CoIrAgCu (Pmm2)

This crystal was built from CoNiAgCu (Pmm2; itself made from NiCu by substitution) by replacing Ni by Ir.

Our DFT code relaxed the cell in r2SCAN, with our DFT code's soft PAW datasets, plane waves to 500 eV, Gaussian smearing of 0.1 eV. A copy was also relaxed with the hybrid HSE12s (our DFT code) and PBEsol (our DFT code).

Computing times, on virtual CPUs of a shared AMD EPYC server
Method | k-points | One run
r2SCAN (our DFT code) | 14×8×8 | 1.9 min on 2 CPUs
PBEsol (our DFT code) | 14×8×8 | 1.7 min on 1 CPU
rMS-RPBEl (VASP) | 14×8×8 | not given
r2SCAN+rVV10 (our DFT code) | 14×8×8 | 99 s on 1 CPU
HSE12s (our DFT code) | 11×7×7 | 83 s on 6 CPUs
PBEsol+DMFT (w2dynamics) | 18×10×10 | not given
One run is the wall time to compute the 4-atom cell from scratch, at fixed geometry with those k-points, plus any analysis of its bands, orbitals and charges, which differs between methods. DMFT's k-points and times are for primitive cells, which can have fewer atoms, and one run covers its bands and all the iterations of its loop.

r2SCAN tends to overstate a metal's moments. HSE12s tends to make a metal's bands too wide and its moments too large, so a GGA is often nearer to measurement. HSE12s is a refit of the screened hybrid HSE06, with more exact exchange of half the range. The density of states is a broadened average over interpolated bands, and can be 20% or more from the value at the Fermi level itself. Bulk CoIrAgCu was computed with parallel spins. At its relaxed geometry under PBEsol, the lower of two antiparallel starts ends within 15 meV per magnetic atom, so the true order is left open. That test may not hold for r2SCAN, which finds much larger moments.

{"space_group": "Pmm2 (No. 25)", "abc_angstrom": [2.669, 4.588, 4.508], "angles": [90, 90, 90], "sites": [["Co", "1a", 0, 0, 0.8289], ["Ir", "1c", 0.5, 0, 0.31], ["Cu", "1d", 0.5, 0.5, 0.0122], ["Ag", "1b", 0, 0.5, 0.5156]]}

At 0 K, PBEsol finds no imaginary vibration at the zone centre. In r2SCAN it is unstable against its elements.

Property | r2SCAN | HSE12s | PBEsol
Formation energy (eV/atom) | 0.285 | n/a | 0.335
Spin moment per atom (μB) | 0.67 | 0.87 | 0.49
Volume per atom (Å³) | 13.80 | n/a | 13.31
Bulk modulus (GPa) | 179 | n/a | 202
Density of states at E_F (states/eV per atom) | 0.61 | 0.26 | 1.14
Shear modulus (GPa) | 52 | n/a | 61

It has no band gap in r2SCAN, and the states at the Fermi level are mainly Ir d and Co d. It has none in HSE12s either. The machine-learned potential SevenNet-0 disagrees on the shear modulus, giving 36 GPa. Dynamical mean-field theory (PBEsol+DMFT in w2dynamics; U = 7.3 eV and J = 0.88 eV on Co d) describes the paramagnet at 600 K. Such results depend on U and J. The paramagnet is a metal whose quasiparticles are damped, so its mass enhancement is rough. It has a mass enhancement of 3.2 and unscreened d moments of up to 1.4 μB.